Relaxed structures: MnS2

Biaxial strain was applied to MnS2 in the (0001) plane. Positive strain is tensile. The atoms and the rest of the lattice relaxed, so that the only stress is the imposed one.

MnS2 (P63mc), spin-polarized, relaxed in optPBE-vdW (VASP):
{"group": "P6_3mc", "cell": {"a": 3.357, "c": 11.595}, "sites": [["Mn", "2b", "1/3", "2/3", 0.0001], ["S", "2a", 0, 0, 0.1148], ["S", "2b", "1/3", "2/3", 0.3859]]}

MnS2 (P63mc), spin-polarized, relaxed in LDA (GPAW):
{"group": "P6_3mc", "cell": {"a": 3.163, "c": 10.654}, "sites": [["Mn", "2b", "1/3", "2/3", 0.9997], ["S", "2a", 0, 0, 0.1265], ["S", "2b", "1/3", "2/3", 0.3745]]}

MnS2 (P63mc), spin-polarized, relaxed in r2SCAN+rVV10 (VASP):
{"group": "P6_3mc", "cell": {"a": 3.359, "c": 11.258}, "sites": [["Mn", "2b", "1/3", "2/3", 0.0002], ["S", "2a", 0, 0, 0.1163], ["S", "2b", "1/3", "2/3", 0.3843]]}

MnS2 (P63mc), -1.2% biaxial strain in the (0001) plane, spin-polarized, relaxed in rev-vdW-DF2 (VASP):
{"group": "P6_3mc", "cell": {"a": 3.259, "c": 11.346}, "sites": [["Mn", "2b", "1/3", "2/3", 0], ["S", "2a", 0, 0, 0.1195], ["S", "2b", "1/3", "2/3", 0.3812]]}

MnS2 (P63mc), -1.2% biaxial strain in the (0001) plane, spin-polarized, relaxed in optPBE-vdW (VASP):
{"group": "P6_3mc", "cell": {"a": 3.316, "c": 11.736}, "sites": [["Mn", "2b", "1/3", "2/3", 0.0001], ["S", "2a", 0, 0, 0.115], ["S", "2b", "1/3", "2/3", 0.3856]]}

MnS2 (P63mc), -1.2% biaxial strain in the (0001) plane, spin-polarized, relaxed in r2SCAN+rVV10 (VASP):
{"group": "P6_3mc", "cell": {"a": 3.318, "c": 11.377}, "sites": [["Mn", "2b", "1/3", "2/3", 0.0002], ["S", "2a", 0, 0, 0.1165], ["S", "2b", "1/3", "2/3", 0.3841]]}

MnS2 (P63mc), -2.4% biaxial strain in the (0001) plane, spin-polarized, relaxed in rev-vdW-DF2 (VASP):
{"group": "P6_3mc", "cell": {"a": 3.219, "c": 11.501}, "sites": [["Mn", "2b", "1/3", "2/3", 0], ["S", "2a", 0, 0, 0.1195], ["S", "2b", "1/3", "2/3", 0.3812]]}

MnS2 (P63mc), -2.4% biaxial strain in the (0001) plane, spin-polarized, relaxed in optPBE-vdW (VASP):
{"group": "P6_3mc", "cell": {"a": 3.276, "c": 11.865}, "sites": [["Mn", "2b", "1/3", "2/3", 0.0001], ["S", "2a", 0, 0, 0.1153], ["S", "2b", "1/3", "2/3", 0.3853]]}

MnS2 (P63mc), -2.4% biaxial strain in the (0001) plane, spin-polarized, relaxed in r2SCAN+rVV10 (VASP):
{"group": "P6_3mc", "cell": {"a": 3.278, "c": 11.496}, "sites": [["Mn", "2b", "1/3", "2/3", 0.0002], ["S", "2a", 0, 0, 0.1166], ["S", "2b", "1/3", "2/3", 0.3839]]}

MnS2 (P63mc), -3.6% biaxial strain in the (0001) plane, spin-polarized, relaxed in rev-vdW-DF2 (VASP):
{"group": "P6_3mc", "cell": {"a": 3.18, "c": 11.614}, "sites": [["Mn", "2b", "1/3", "2/3", 0], ["S", "2a", 0, 0, 0.1199], ["S", "2b", "1/3", "2/3", 0.3808]]}

MnS2 (P63mc), -3.6% biaxial strain in the (0001) plane, spin-polarized, relaxed in optPBE-vdW (VASP):
{"group": "P6_3mc", "cell": {"a": 3.236, "c": 11.982}, "sites": [["Mn", "2b", "1/3", "2/3", 0.0001], ["S", "2a", 0, 0, 0.1157], ["S", "2b", "1/3", "2/3", 0.3848]]}

MnS2 (P63mc), -3.6% biaxial strain in the (0001) plane, spin-polarized, relaxed in LDA (GPAW) (doubtful):
{"group": "P6_3mc", "cell": {"a": 3.049, "c": 11.155}, "sites": [["Mn", "2b", "1/3", "2/3", 0], ["S", "2a", 0, 0, 0.1257], ["S", "2b", "1/3", "2/3", 0.3751]]}

MnS2 (P63mc), -3.6% biaxial strain in the (0001) plane, spin-polarized, relaxed in r2SCAN+rVV10 (VASP):
{"group": "P6_3mc", "cell": {"a": 3.238, "c": 11.654}, "sites": [["Mn", "2b", "1/3", "2/3", 0.0002], ["S", "2a", 0, 0, 0.1166], ["S", "2b", "1/3", "2/3", 0.3839]]}

MnS2 (P63mc), -3.6% biaxial strain in the (0001) plane, other dimensions held, spin-polarized, relaxed in rev-vdW-DF2 (VASP):
{"group": "P6_3mc", "cell": {"a": 3.18, "c": 11.07}, "sites": [["Mn", "2b", "1/3", "2/3", 0.9998], ["S", "2a", 0, 0, 0.1249], ["S", "2b", "1/3", "2/3", 0.376]]}

MnS2 (P63mc), -3.6% biaxial strain in the (0001) plane, other dimensions held, spin-polarized, relaxed in optPBE-vdW (VASP):
{"group": "P6_3mc", "cell": {"a": 3.236, "c": 11.593}, "sites": [["Mn", "2b", "1/3", "2/3", 0.0001], ["S", "2a", 0, 0, 0.1192], ["S", "2b", "1/3", "2/3", 0.3815]]}

MnS2 (P63mc), -3.6% biaxial strain in the (0001) plane, other dimensions held, spin-polarized, relaxed in r2SCAN+rVV10 (VASP):
{"group": "P6_3mc", "cell": {"a": 3.238, "c": 11.261}, "sites": [["Mn", "2b", "1/3", "2/3", 0], ["S", "2a", 0, 0, 0.1202], ["S", "2b", "1/3", "2/3", 0.3805]]}
